Crystal record: AgHg2BSe4 (I-4)

The starting structure is a calculated one from the Alexandria database (agm004786302).

Method
The geometry is from r2SCAN (our DFT code, 500 eV cutoff) under symmetry constraints. Values from the hybrid HSE06 (our DFT code) and PBEsol (our DFT code) follow a separate relaxation.

Computing times, on virtual CPUs of a shared AMD EPYC server
Method | k-points | One run
r2SCAN (our DFT code) | 7×7×7 | 2.4 min on 1 CPU
r2SCAN (VASP) | 7×7×7 | not given
PBEsol (our DFT code) | 7×7×7 | 86 s on 1 CPU
mBJ (VASP) | 7×7×7 | not given
LC-ωPBE (VASP) | 3×3×3 | not given
HSE06 (our DFT code) | 3×3×3 | 92 s on 1 CPU
One run is the wall time to compute the 8-atom cell from scratch, at fixed geometry with those k-points, plus any analysis of its bands, orbitals and charges, which differs between methods. Semilocal runs correct the energies, forces and stresses of LC-ωPBE (VASP) and HSE06 (our DFT code) for a coarse k-mesh, and a single run's time leaves them out.

Spin-orbit coupling is left out of the properties listed below, though the crystal holds Hg. The HSE06 k-mesh is coarse, which can put its gap about 0.1 eV off.

Structure
data_AgHg2BSe4
_symmetry_space_group_name_H-M 'I-4'
_symmetry_Int_Tables_number 82
_cell_length_a 5.808
_cell_length_b 5.808
_cell_length_c 11.45
_cell_angle_alpha 90
_cell_angle_beta 90
_cell_angle_gamma 90
loop_
_atom_site_label
_atom_site_fract_x
_atom_site_fract_y
_atom_site_fract_z
B1 0 0.5 0.25
Se1 0.199 0.2922 0.142
Ag1 0 0 0
Hg1 0 0 0.5
Hg2 0.5 0 0.25

Ag has 4 Se at 2.62 Å; Hg has 4 Se at 2.68 to 2.73 Å; B has 4 Se at 2.08 Å.

Properties
Band gap (eV): r2SCAN gives 0.10, HSE06 gives 0.66, PBEsol gives 0.00
Formation energy (eV/atom): r2SCAN gives −0.178, HSE06 gives −0.215, PBEsol gives −0.123
Volume per atom (Å³): r2SCAN gives 24.14, HSE06 gives 24.09, PBEsol gives 23.48
Bulk modulus (GPa): PBEsol gives 63
Harmonic-mean electron mass (m_e): HSE06 gives 0.072
Harmonic-mean hole mass (m_e): HSE06 gives 0.16

The r2SCAN gap is so narrow that the bands may be crossed or inverted. LC-ωPBE typically makes a semiconductor's gap 4.5 eV too wide. The hybrid LC-ωPBE in the program VASP disagrees on the band gap, giving 5.04 eV.

Stability
At 0 K, r2SCAN finds no imaginary vibration at the zone centre.